Relaxed structures: LaOBiS2

In a sheet of LaOBiS2, a fraction x of the S atoms was replaced by Se. Every composition used one cell of 10 atoms with 4 of these sites, and the atoms and the in-plane lattice relaxed.

A sheet of LaOBiS2, relaxed in PBE (VASP):
10
Lattice="4.0364 0 0 0 4.0364 0 0 0 23.9346" pbc="T T F"
S 0 2.018 6.352
Bi 2.018 0 6.744
S 2.018 0 9.247
La 0 2.018 10.707
O 0 0 11.967
O 2.018 2.018 11.967
La 2.018 0 13.227
S 0 2.018 14.688
Bi 0 2.018 17.191
S 2.018 0 17.582

A sheet of La2O2Bi2SeS3, relaxed in PBE (VASP):
10
Lattice="4.0463 0 0 0 4.0463 0 0 0 23.9718" pbc="T T F"
S 0 2.023 6.313
Bi 2.023 0 6.695
S 2.023 0 9.196
La 0 2.023 10.651
O 0 0 11.908
O 2.023 2.023 11.908
La 2.023 0 13.163
Se 0 2.023 14.771
Bi 0 2.023 17.412
S 2.023 0 17.842

A sheet of LaOBiSeS, relaxed in PBE (VASP):
10
Lattice="4.1043 0 0 0 4.1043 0 0 0 24.1017" pbc="T T F"
Se 0 2.052 6.26
Bi 2.052 0 6.854
S 2.052 0 9.369
La 0 2.052 10.819
O 0 0 12.051
O 2.052 2.052 12.051
La 2.052 0 13.283
S 0 2.052 14.733
Bi 0 2.052 17.248
Se 2.052 0 17.842

A sheet of La2O2Bi2Se3S, relaxed in PBE (VASP):
10
Lattice="4.1149 0 0 0 4.1149 0 0 0 24.145" pbc="T T F"
Se 0 2.057 6.063
Bi 2.057 0 6.68
Se 2.057 0 9.333
La 0 2.057 10.919
O 0 0 12.146
O 2.057 2.057 12.146
La 2.057 0 13.375
S 0 2.057 14.818
Bi 0 2.057 17.332
Se 2.057 0 17.913

A sheet of LaOBiSe2, relaxed in PBE (VASP):
10
Lattice="4.125 0 0 0 4.125 0 0 0 24.1883" pbc="T T F"
Se 0 2.062 6.031
Bi 2.062 0 6.637
Se 2.062 0 9.289
La 0 2.062 10.87
O 0 0 12.094
O 2.062 2.062 12.094
La 2.062 0 13.318
Se 0 2.062 14.899
Bi 0 2.062 17.552
Se 2.062 0 18.158
